Computed properties of Rb2GeSb2 (Ibam)

This crystal was built from Rb2SnSb2 (Ibam) by replacing Sn by Ge.

HSE06: hybrid DFT (our DFT code), gave the structure
r2SCAN: meta-GGA DFT (our DFT code), relaxed for itself
SevenNet-0+D3(BJ): machine-learned potential, relaxed for itself
rSCAN: meta-GGA DFT (VASP), at the HSE06 geometry

Computing times, on virtual CPUs of a shared AMD EPYC server
Method | k-points | One run
HSE06 (our DFT code) | 3×3×3 | 44 s on 2 CPUs
r2SCAN (our DFT code) | 5×5×5 | 82 s on 1 CPU
rSCAN (VASP) | 5×5×5 | not given
DD-RSH-CAM (VASP) | 3×3×3 | not given
SevenNet-0+D3(BJ) | n/a | under 1 s on 1 CPU
One run is the wall time to compute the 10-atom cell from scratch, at fixed geometry with those k-points, plus any analysis of its bands, orbitals and charges, which differs between methods. One run of DD-RSH-CAM (VASP) leaves out the run for its permittivity. Semilocal runs correct the energies, forces and stresses of HSE06 (our DFT code) for a coarse k-mesh, and a single run's time leaves them out.

Spin-orbit coupling is left out of the properties listed below, though the crystal holds Sb.

Orthorhombic, Ibam (No. 72), with a = 7.695 Å, b = 14.746 Å, c = 7.193 Å
Rb 8j (0.330, 0.1387, 0)
Ge 4a (0, 0, 1/4)
Sb 8j (0.336, 0.3969, 0)

Rb has 2 Ge at 3.72 and 6 Sb at 3.79 to 3.93 Å.

Property | HSE06 | r2SCAN | SevenNet-0+D3(BJ) | rSCAN
Band gap (eV) | 1.06 | 0.68 | n/a | 0.66
Formation energy (eV/atom) | −0.362 | −0.425 | −0.325 | n/a
Volume per atom (Å³) | 40.81 | 40.64 | 39.42 | n/a
Bulk modulus (GPa) | 16 | 16 | 13 | n/a
Harmonic-mean electron mass (m_e) | n/a | 1.425 | n/a | n/a
Harmonic-mean hole mass (m_e) | n/a | 0.76 | n/a | n/a
Shear modulus (GPa) | 7 | 7 | 6 | n/a
Debye temperature from elasticity (K) | 132 | 129 | 118 | n/a
Highest TO phonon at Γ (cm⁻¹) | n/a | n/a | 198 | n/a

Local-orbital LDA in the program CP2K disagrees on the band gap, giving 0.30 eV. rVV10 in the program VASP disagrees on the band gap, giving 0.37 eV.

At 0 K, PBEsol in our DFT code finds no imaginary vibration at the zone centre.